Relaxed structures: Nb2Co3Al

In Nb2Co3Al, a fraction x of the Co atoms was replaced by Ni. Every composition used one cell of 12 atoms with 6 of these sites, and the atoms and the lattice relaxed.

Nb2Co3Al (P63/mmc), relaxed in PBEsol (our DFT code):
{"group": "P6_3/mmc", "cell": {"a": 4.861, "c": 7.531}, "sites": [["Al", "2a", 0, 0, 0], ["Co", "6h", 0.1728, 0.3456, 0.75], ["Nb", "4f", "1/3", "2/3", 0.0608]]}

Nb2Co3Al (P63/mmc), relaxed in BEEF-vdW (VASP):
{"group": "P6_3/mmc", "cell": {"a": 4.922, "c": 7.632}, "sites": [["Al", "2a", 0, 0, 0], ["Co", "6h", 0.1727, 0.3453, 0.75], ["Nb", "4f", "1/3", "2/3", 0.0599]]}

Nb2Co3Al (P63/mmc), relaxed in r2SCAN+rVV10 (our DFT code):
{"group": "P6_3/mmc", "cell": {"a": 4.867, "c": 7.557}, "sites": [["Al", "2a", 0, 0, 0], ["Co", "6h", 0.1725, 0.3451, 0.75], ["Nb", "4f", "1/3", "2/3", 0.0613]]}

Nb2Co3Al (P63/mmc), relaxed in HSE06 (our DFT code):
{"group": "P6_3/mmc", "cell": {"a": 4.896, "c": 7.398}, "sites": [["Al", "2a", 0, 0, 0], ["Co", "6h", 0.1729, 0.3457, 0.75], ["Nb", "4f", "1/3", "2/3", 0.0705]]}

Nb4Co5NiAl2 (Amm2), relaxed in PBEsol (our DFT code):
{"group": "Amm2", "cell": {"a": 7.559, "b": 4.872, "c": 8.395}, "sites": [["Al", "4c", 0.2497, 0, 0.9993], ["Co", "2b", 0.5, 0, 0.1733], ["Co", "4d", 0, 0.2404, 0.5897], ["Co", "4e", 0.5, 0.2413, 0.4149], ["Nb", "4c", 0.1915, 0, 0.3312], ["Nb", "4c", 0.3133, 0, 0.6627], ["Ni", "2a", 0, 0, 0.8312]]}

Nb4Co5NiAl2 (Amm2), relaxed in r2SCAN+rVV10 (our DFT code):
{"group": "Amm2", "cell": {"a": 7.583, "b": 4.881, "c": 8.404}, "sites": [["Al", "4c", 0.2505, 0, 0.0007], ["Co", "2a", 0, 0, 0.827], ["Co", "4d", 0, 0.2418, 0.585], ["Co", "4e", 0.5, 0.2405, 0.4104], ["Nb", "4c", 0.1862, 0, 0.3373], ["Nb", "4c", 0.3089, 0, 0.6688], ["Ni", "2b", 0.5, 0, 0.1687]]}

Nb4Co5NiAl2 (Amm2), relaxed in HSE06 (our DFT code):
{"group": "Amm2", "cell": {"a": 7.464, "b": 4.912, "c": 8.444}, "sites": [["Al", "4c", 0.2513, 0, 0.0015], ["Co", "2a", 0, 0, 0.8252], ["Co", "4d", 0, 0.2431, 0.5823], ["Co", "4e", 0.5, 0.2412, 0.4042], ["Nb", "4c", 0.1734, 0, 0.3421], ["Nb", "4c", 0.3157, 0, 0.6745], ["Ni", "2b", 0.5, 0, 0.1657]]}

Nb4Co3Ni3Al2 (Pm), relaxed in PBEsol (our DFT code):
{"group": "Pm", "cell": {"a": 4.839, "b": 7.603, "c": 4.861, "beta": 119.54}, "sites": [["Al", "2c", 0.0013, 0.2504, 0.0009], ["Co", "1a", 0.1649, 0, 0.3461], ["Co", "1a", 0.6518, 0, 0.824], ["Co", "1b", 0.8195, 0.5, 0.648], ["Nb", "2c", 0.3395, 0.3077, 0.6666], ["Nb", "2c", 0.6715, 0.1875, 0.3402], ["Ni", "1a", 0.1714, 0, 0.8338], ["Ni", "1b", 0.3402, 0.5, 0.1634], ["Ni", "1b", 0.8275, 0.5, 0.1693]]}

Nb4Co3Ni3Al2 (Pm), relaxed in BEEF-vdW (VASP):
{"group": "Pm", "cell": {"a": 4.906, "b": 7.704, "c": 4.927, "beta": 119.56}, "sites": [["Al", "2c", 0.0012, 0.2502, 0.0008], ["Co", "1a", 0.1654, 0, 0.3462], ["Co", "1a", 0.652, 0, 0.8247], ["Co", "1b", 0.8199, 0.5, 0.6483], ["Nb", "2c", 0.3395, 0.307, 0.6667], ["Nb", "2c", 0.6714, 0.1879, 0.3398], ["Ni", "1a", 0.1709, 0, 0.8337], ["Ni", "1b", 0.3398, 0.5, 0.1635], ["Ni", "1b", 0.8276, 0.5, 0.1691]]}

Nb4Co3Ni3Al2 (Pm), relaxed in r2SCAN+rVV10 (our DFT code):
{"group": "Pm", "cell": {"a": 4.844, "b": 7.629, "c": 4.868, "beta": 119.5}, "sites": [["Al", "2c", 0.0014, 0.2504, 0.0008], ["Co", "1a", 0.1652, 0, 0.3457], ["Co", "1a", 0.6521, 0, 0.8245], ["Co", "1b", 0.82, 0.5, 0.6481], ["Nb", "2c", 0.3395, 0.3078, 0.6669], ["Nb", "2c", 0.6713, 0.187, 0.3399], ["Ni", "1a", 0.1706, 0, 0.8334], ["Ni", "1b", 0.3401, 0.5, 0.1639], ["Ni", "1b", 0.8275, 0.5, 0.1692]]}

Nb4Co3Ni3Al2 (Pm), relaxed in HSE06 (our DFT code):
{"group": "Pm", "cell": {"a": 4.841, "b": 7.571, "c": 4.885, "beta": 119.26}, "sites": [["Al", "2c", 0.0016, 0.2513, 0.9998], ["Co", "1a", 0.1668, 0, 0.3459], ["Co", "1a", 0.6536, 0, 0.8293], ["Co", "1b", 0.8159, 0.5, 0.6477], ["Nb", "2c", 0.3414, 0.3124, 0.6658], ["Nb", "2c", 0.6717, 0.1756, 0.3378], ["Ni", "1a", 0.1689, 0, 0.8328], ["Ni", "1b", 0.3402, 0.5, 0.1659], ["Ni", "1b", 0.8253, 0.5, 0.1716]]}

Nb4CoNi5Al2 (Amm2), relaxed in PBEsol (our DFT code):
{"group": "Amm2", "cell": {"a": 7.638, "b": 4.854, "c": 8.456}, "sites": [["Al", "4c", 0.2491, 0, 0.0004], ["Co", "2b", 0.5, 0, 0.825], ["Nb", "4c", 0.1951, 0, 0.6698], ["Nb", "4c", 0.3118, 0, 0.3339], ["Ni", "2a", 0, 0, 0.1725], ["Ni", "4d", 0, 0.2419, 0.4142], ["Ni", "4e", 0.5, 0.2434, 0.583]]}

Nb4CoNi5Al2 (Amm2), relaxed in r2SCAN+rVV10 (our DFT code):
{"group": "Amm2", "cell": {"a": 7.669, "b": 4.858, "c": 8.468}, "sites": [["Al", "4c", 0.249, 0, 0.0004], ["Co", "2b", 0.5, 0, 0.8251], ["Nb", "4c", 0.1948, 0, 0.6696], ["Nb", "4c", 0.3124, 0, 0.3341], ["Ni", "2a", 0, 0, 0.1725], ["Ni", "4d", 0, 0.242, 0.4142], ["Ni", "4e", 0.5, 0.2437, 0.5829]]}

Nb4CoNi5Al2 (Amm2), relaxed in HSE06 (our DFT code):
{"group": "Amm2", "cell": {"a": 7.629, "b": 4.868, "c": 8.504}, "sites": [["Al", "4c", 0.249, 0, 0.0002], ["Co", "2b", 0.5, 0, 0.8236], ["Nb", "4c", 0.1976, 0, 0.6709], ["Nb", "4c", 0.3127, 0, 0.3349], ["Ni", "2a", 0, 0, 0.1729], ["Ni", "4d", 0, 0.2419, 0.4142], ["Ni", "4e", 0.5, 0.2435, 0.5815]]}

Nb2Ni3Al (P63/mmc), relaxed in PBEsol (our DFT code):
{"group": "P6_3/mmc", "cell": {"a": 4.869, "c": 7.663}, "sites": [["Al", "2a", 0, 0, 0], ["Nb", "4f", "1/3", "2/3", 0.0577], ["Ni", "6h", 0.1716, 0.3433, 0.75]]}

Nb2Ni3Al (P63/mmc), relaxed in BEEF-vdW (VASP):
{"group": "P6_3/mmc", "cell": {"a": 4.939, "c": 7.768}, "sites": [["Al", "2a", 0, 0, 0], ["Nb", "4f", "1/3", "2/3", 0.0574], ["Ni", "6h", 0.1715, 0.3429, 0.75]]}

Nb2Ni3Al (P63/mmc), relaxed in r2SCAN+rVV10 (our DFT code):
{"group": "P6_3/mmc", "cell": {"a": 4.874, "c": 7.696}, "sites": [["Al", "2a", 0, 0, 0], ["Nb", "4f", "1/3", "2/3", 0.0585], ["Ni", "6h", 0.1716, 0.3431, 0.75]]}

Nb2Ni3Al (P63/mmc), relaxed in HSE06 (our DFT code):
{"group": "P6_3/mmc", "cell": {"a": 4.897, "c": 7.644}, "sites": [["Al", "2a", 0, 0, 0], ["Nb", "4f", "1/3", "2/3", 0.0539], ["Ni", "6h", 0.1716, 0.3433, 0.75]]}
